Relaxed structures: CdGeP2

In CdGeP2, one Cd atom in 8 was replaced by Ca, Sc or Rh. All runs used one cell of 32 atoms, in which the atoms and the lattice relaxed.

Ca substituting for Cd in CdGeP2 (I-42d), 1 in 8, relaxed in r2SCAN (VASP):
{"group": "I-4", "cell": {"a": 8.25, "c": 21.492}, "sites": [["Ca", "2b", 0, 0, 0.5], ["Cd", "2a", 0, 0, 0], ["Cd", "2c", 0, 0.5, 0.25], ["Cd", "2d", 0, 0.5, 0.75], ["Cd", "8g", 0.2486, 0.2491, 0.1252], ["Ge", "4e", 0, 0, 0.252], ["Ge", "4f", 0, 0.5, 0.0014], ["Ge", "8g", 0.2457, 0.2459, 0.8739], ["P", "8g", 0.0158, 0.77, 0.1893], ["P", "8g", 0.0164, 0.2675, 0.9381], ["P", "8g", 0.0181, 0.7663, 0.6866], ["P", "8g", 0.0214, 0.2783, 0.4335]]}

Ca substituting for Cd in CdGeP2 (I-42d), 1 in 8, relaxed in PBEsol (GPAW):
{"group": "I-4", "cell": {"a": 8.18, "c": 21.581}, "sites": [["Ca", "2b", 0, 0, 0.5], ["Cd", "2a", 0, 0, 0], ["Cd", "2c", 0, 0.5, 0.25], ["Cd", "2d", 0, 0.5, 0.75], ["Cd", "8g", 0.249, 0.2492, 0.1251], ["Ge", "4e", 0, 0, 0.2521], ["Ge", "4f", 0, 0.5, 0.0014], ["Ge", "8g", 0.2449, 0.2453, 0.8736], ["P", "8g", 0.0123, 0.7675, 0.1894], ["P", "8g", 0.0135, 0.2647, 0.9381], ["P", "8g", 0.0155, 0.7632, 0.6866], ["P", "8g", 0.0193, 0.2765, 0.433]]}

Ca substituting for Cd in CdGeP2 (I-42d), 1 in 8, relaxed in optPBE-vdW (VASP):
{"group": "I-4", "cell": {"a": 8.355, "c": 21.814}, "sites": [["Ca", "2b", 0, 0, 0.5], ["Cd", "2a", 0, 0, 0], ["Cd", "2c", 0, 0.5, 0.25], ["Cd", "2d", 0, 0.5, 0.75], ["Cd", "8g", 0.2492, 0.25, 0.1248], ["Ge", "4e", 0, 0, 0.2517], ["Ge", "4f", 0, 0.5, 0.0014], ["Ge", "8g", 0.2458, 0.7541, 0.1262], ["P", "8g", 0.0145, 0.769, 0.1891], ["P", "8g", 0.0158, 0.2668, 0.938], ["P", "8g", 0.0174, 0.7657, 0.6867], ["P", "8g", 0.0214, 0.2762, 0.4342]]}

Sc substituting for Cd in CdGeP2 (I-42d), 1 in 8, spin-polarized, relaxed in r2SCAN (VASP):
{"group": "I-4", "cell": {"a": 8.177, "c": 21.645}, "sites": [["Cd", "2a", 0, 0, 0], ["Cd", "2c", 0, 0.5, 0.25], ["Cd", "2d", 0, 0.5, 0.75], ["Cd", "8g", 0.2486, 0.2494, 0.6243], ["Ge", "4e", 0, 0, 0.2496], ["Ge", "4f", 0, 0.5, 0.5003], ["Ge", "8g", 0.2488, 0.2505, 0.8742], ["P", "8g", 0.0154, 0.7662, 0.1872], ["P", "8g", 0.0164, 0.767, 0.6879], ["P", "8g", 0.0176, 0.2668, 0.9373], ["P", "8g", 0.0203, 0.2654, 0.438], ["Sc", "2b", 0, 0, 0.5]]}

Sc substituting for Cd in CdGeP2 (I-42d), 1 in 8, spin-polarized, relaxed in PBEsol (GPAW):
{"group": "I-4", "cell": {"a": 8.113, "c": 21.691}, "sites": [["Cd", "2a", 0, 0, 0], ["Cd", "2c", 0, 0.5, 0.25], ["Cd", "2d", 0, 0.5, 0.75], ["Cd", "8g", 0.2475, 0.2489, 0.6238], ["Ge", "4e", 0, 0, 0.2495], ["Ge", "4f", 0, 0.5, 0.5003], ["Ge", "8g", 0.2483, 0.25, 0.8739], ["P", "8g", 0.0114, 0.7636, 0.1871], ["P", "8g", 0.0135, 0.7643, 0.688], ["P", "8g", 0.0151, 0.264, 0.9374], ["P", "8g", 0.0188, 0.2631, 0.4378], ["Sc", "2b", 0, 0, 0.5]]}

Sc substituting for Cd in CdGeP2 (I-42d), 1 in 8, spin-polarized, relaxed in optPBE-vdW (VASP):
{"group": "I-4", "cell": {"a": 8.281, "c": 22.0}, "sites": [["Cd", "2a", 0, 0, 0], ["Cd", "2c", 0, 0.5, 0.25], ["Cd", "2d", 0, 0.5, 0.75], ["Cd", "8g", 0.2477, 0.2489, 0.6241], ["Ge", "4e", 0, 0, 0.2493], ["Ge", "4f", 0, 0.5, 0.5003], ["Ge", "8g", 0.2488, 0.2506, 0.8742], ["P", "8g", 0.0141, 0.7651, 0.1869], ["P", "8g", 0.0156, 0.7663, 0.6881], ["P", "8g", 0.0168, 0.2661, 0.9374], ["P", "8g", 0.0201, 0.2628, 0.4384], ["Sc", "2b", 0, 0, 0.5]]}

Rh substituting for Cd in CdGeP2 (I-42d), 1 in 8, relaxed in r2SCAN (VASP):
{"group": "I-4", "cell": {"a": 8.109, "c": 21.419}, "sites": [["Cd", "2a", 0, 0, 0], ["Cd", "2c", 0, 0.5, 0.25], ["Cd", "2d", 0, 0.5, 0.75], ["Cd", "8g", 0.2442, 0.7541, 0.3765], ["Ge", "4e", 0, 0, 0.2464], ["Ge", "4f", 0, 0.5, 0.5011], ["Ge", "8g", 0.2432, 0.2443, 0.3778], ["P", "8g", 0.0132, 0.2461, 0.447], ["P", "8g", 0.0168, 0.7692, 0.6888], ["P", "8g", 0.0169, 0.2673, 0.9367], ["P", "8g", 0.0178, 0.7614, 0.184], ["Rh", "2b", 0, 0, 0.5]]}

Rh substituting for Cd in CdGeP2 (I-42d), 1 in 8, relaxed in PBEsol (GPAW):
{"group": "I-4", "cell": {"a": 8.051, "c": 21.476}, "sites": [["Cd", "2a", 0, 0, 0], ["Cd", "2c", 0, 0.5, 0.25], ["Cd", "2d", 0, 0.5, 0.75], ["Cd", "8g", 0.2447, 0.7539, 0.3763], ["Ge", "4e", 0, 0, 0.2465], ["Ge", "4f", 0, 0.5, 0.5008], ["Ge", "8g", 0.2427, 0.2445, 0.3779], ["P", "8g", 0.0098, 0.2442, 0.4467], ["P", "8g", 0.0142, 0.2646, 0.9368], ["P", "8g", 0.0144, 0.7665, 0.6887], ["P", "8g", 0.0153, 0.7589, 0.1841], ["Rh", "2b", 0, 0, 0.5]]}

Rh substituting for Cd in CdGeP2 (I-42d), 1 in 8, relaxed in optPBE-vdW (VASP):
{"group": "I-4", "cell": {"a": 8.215, "c": 21.79}, "sites": [["Cd", "2a", 0, 0, 0], ["Cd", "2c", 0, 0.5, 0.25], ["Cd", "2d", 0, 0.5, 0.75], ["Cd", "8g", 0.2446, 0.7538, 0.3763], ["Ge", "4e", 0, 0, 0.2464], ["Ge", "4f", 0, 0.5, 0.5011], ["Ge", "8g", 0.243, 0.2438, 0.3778], ["P", "8g", 0.0119, 0.2443, 0.4471], ["P", "8g", 0.0158, 0.7684, 0.6888], ["P", "8g", 0.0163, 0.2667, 0.9367], ["P", "8g", 0.0175, 0.7605, 0.184], ["Rh", "2b", 0, 0, 0.5]]}
